Relaxed structures: TiIrP

Films of TiIrP with (10-10) faces were cut to different thicknesses. Each has the bulk's composition, and bare surfaces. Indices refer to the conventional cell of the ordered crystal (P-62m). The in-plane lattice was held at the bulk's, and all atoms relaxed.

TiIrP (P-62m), relaxed in r2SCAN (VASP):
{"group": "P-62m", "cell": {"a": 6.226, "c": 3.748}, "sites": [["Ir", "3g", 0, 0.2609, 0.5], ["P", "1a", 0, 0, 0], ["P", "2d", "1/3", "2/3", 0.5], ["Ti", "3f", 0, 0.5903, 0]]}

TiIrP (P-62m), relaxed in PBEsol (VASP):
{"group": "P-62m", "cell": {"a": 6.202, "c": 3.713}, "sites": [["Ir", "3g", 0, 0.2594, 0.5], ["P", "1a", 0, 0, 0], ["P", "2d", "1/3", "2/3", 0.5], ["Ti", "3f", 0, 0.5902, 0]]}

The (10-10) surface of TiIrP (P-62m), 5.4 Å film, relaxed in r2SCAN (VASP):
9
Lattice="3.7456 0 0 0 6.2272 0 0 0 17.4024" pbc="T T F"
Ti 0 4.372 6.749
P 1.873 0.095 6.785
Ir 1.873 2.437 7.296
Ti 0 0.417 8.701
P 0 2.789 8.701
Ir 1.873 4.783 8.701
Ir 1.873 2.437 10.107
P 1.873 0.095 10.617
Ti 0 4.372 10.653

The (10-10) surface of TiIrP (P-62m), 5.4 Å film, relaxed in PBEsol (VASP):
9
Lattice="3.7131 0 0 0 6.202 0 0 0 17.4024" pbc="T T F"
Ti 0 4.395 6.742
P 1.857 0.076 6.797
Ir 1.857 2.403 7.304
Ti 0 0.405 8.701
P 0 2.808 8.701
Ir 1.857 4.747 8.701
Ir 1.857 2.403 10.099
P 1.857 0.076 10.606
Ti 0 4.395 10.66

The (10-10) surface of TiIrP (P-62m), 10.7 Å film, relaxed in r2SCAN (VASP):
18
Lattice="3.7456 0 0 0 6.2272 0 0 0 22.7731" pbc="T T F"
Ti 0 4.524 6.643
P 1.873 0.04 6.784
Ir 1.873 2.295 7.4
Ti 0 0.507 8.64
P 0 3.039 8.58
Ir 1.873 4.716 8.666
Ir 1.873 2.308 10.155
P 1.873 0.001 10.46
Ti 0 4.364 10.876
Ti 0 1.25 11.897
P 1.873 3.115 12.314
Ir 1.873 5.422 12.618
Ir 1.873 1.603 14.107
Ti 0 3.621 14.133
P 0 6.152 14.193
Ir 1.873 5.409 15.373
P 1.873 3.154 15.989
Ti 0 1.411 16.13

The (10-10) surface of TiIrP (P-62m), 10.7 Å film, relaxed in PBEsol (VASP):
18
Lattice="3.7131 0 0 0 6.202 0 0 0 22.7731" pbc="T T F"
Ti 0 4.498 6.672
P 1.857 0.041 6.809
Ir 1.857 2.295 7.41
P 0 3.022 8.626
Ti 0 0.508 8.661
Ir 1.857 4.691 8.676
Ir 1.857 2.306 10.146
P 1.857 0.001 10.464
Ti 0 4.345 10.878
Ti 0 1.244 11.895
P 1.857 3.102 12.309
Ir 1.857 5.407 12.627
Ir 1.857 1.59 14.097
Ti 0 3.609 14.112
P 0 6.124 14.147
Ir 1.857 5.396 15.363
P 1.857 3.142 15.965
Ti 0 1.397 16.101

The (10-10) surface of TiIrP (P-62m), 16.1 Å film, relaxed in r2SCAN (VASP):
27
Lattice="3.7456 0 0 0 6.2272 0 0 0 28.1438" pbc="T T F"
Ti 0 4.533 6.642
P 1.873 0.063 6.776
Ir 1.873 2.333 7.366
Ti 0 0.501 8.63
P 0 3.015 8.596
Ir 1.873 4.726 8.658
Ir 1.873 2.334 10.115
P 1.873 0.012 10.459
Ti 0 4.36 10.866
Ti 0 1.255 11.862
P 1.873 3.1 12.298
Ir 1.873 5.401 12.621
Ir 1.873 1.582 14.072
Ti 0 3.675 14.072
P 0 6.204 14.072
Ir 1.873 5.401 15.523
P 1.873 3.1 15.846
Ti 0 1.255 16.282
Ti 0 4.36 17.277
P 1.873 0.012 17.685
Ir 1.873 2.334 18.028
Ti 0 0.501 19.514
P 0 3.015 19.548
Ir 1.873 4.726 19.485
Ir 1.873 2.333 20.778
P 1.873 0.063 21.368
Ti 0 4.533 21.502

The (10-10) surface of TiIrP (P-62m), 16.1 Å film, relaxed in PBEsol (VASP):
27
Lattice="3.7131 0 0 0 6.202 0 0 0 28.1438" pbc="T T F"
Ti 0 4.504 6.671
P 1.857 0.051 6.811
Ir 1.857 2.312 7.397
P 0 3.024 8.631
Ti 0 0.508 8.658
Ir 1.857 4.702 8.683
Ir 1.857 2.32 10.124
P 1.857 0.008 10.477
Ti 0 4.353 10.877
Ti 0 1.25 11.872
P 1.857 3.09 12.3
Ir 1.857 5.386 12.649
Ir 1.857 1.575 14.072
Ti 0 3.653 14.072
P 0 6.18 14.072
Ir 1.857 5.386 15.495
P 1.857 3.09 15.844
Ti 0 1.25 16.272
Ti 0 4.353 17.267
P 1.857 0.008 17.666
Ir 1.857 2.32 18.02
Ti 0 0.508 19.486
P 0 3.024 19.512
Ir 1.857 4.702 19.461
Ir 1.857 2.312 20.747
P 1.857 0.051 21.333
Ti 0 4.504 21.473

The (10-10) surface of TiIrP (P-62m), 21.5 Å film, relaxed in r2SCAN (VASP):
36
Lattice="3.7456 0 0 0 6.2272 0 0 0 33.5145" pbc="T T F"
Ti 0 4.534 6.635
P 1.873 0.061 6.767
Ir 1.873 2.324 7.364
Ti 0 0.506 8.624
P 0 3.024 8.58
Ir 1.873 4.727 8.652
Ir 1.873 2.329 10.109
P 1.873 0.01 10.454
Ti 0 4.368 10.853
Ti 0 1.263 11.851
P 1.873 3.106 12.283
Ir 1.873 5.402 12.624
Ir 1.873 1.608 14.064
Ti 0 3.674 14.063
P 0 6.218 14.067
Ir 1.873 5.408 15.467
P 1.873 3.105 15.859
Ti 0 1.262 16.263
Ti 0 4.376 17.251
P 1.873 6.219 17.656
Ir 1.873 2.295 18.047
P 0 3.104 19.448
Ti 0 0.56 19.452
Ir 1.873 4.722 19.451
Ir 1.873 2.288 20.89
P 1.873 6.22 21.231
Ti 0 4.377 21.664
Ti 0 1.255 22.662
P 1.873 3.124 23.061
Ir 1.873 5.443 23.405
Ir 1.873 1.614 24.862
Ti 0 3.62 24.891
P 0 6.138 24.934
Ir 1.873 5.438 26.15
P 1.873 3.175 26.747
Ti 0 1.42 26.879

The (10-10) surface of TiIrP (P-62m), 21.5 Å film, relaxed in PBEsol (VASP):
36
Lattice="3.7131 0 0 0 6.202 0 0 0 33.5145" pbc="T T F"
Ti 0 4.509 6.673
P 1.857 0.053 6.811
Ir 1.857 2.312 7.398
P 0 3.027 8.63
Ti 0 0.512 8.66
Ir 1.857 4.703 8.682
Ir 1.857 2.316 10.125
P 1.857 0.006 10.478
Ti 0 4.354 10.877
Ti 0 1.259 11.87
P 1.857 3.094 12.297
Ir 1.857 5.387 12.655
Ir 1.857 1.596 14.074
Ti 0 3.656 14.072
P 0 6.192 14.076
Ir 1.857 5.39 15.46
P 1.857 3.092 15.864
Ti 0 1.259 16.267
Ti 0 4.36 17.248
P 1.857 6.193 17.65
Ir 1.857 2.289 18.054
Ti 0 0.555 19.443
P 0 3.091 19.439
Ir 1.857 4.697 19.441
Ir 1.857 2.286 20.86
P 1.857 6.195 21.217
Ti 0 4.36 21.645
Ti 0 1.253 22.637
P 1.857 3.107 23.036
Ir 1.857 5.417 23.39
Ir 1.857 1.602 24.833
Ti 0 3.613 24.854
P 0 6.128 24.884
Ir 1.857 5.413 26.117
P 1.857 3.154 26.704
Ti 0 1.408 26.842
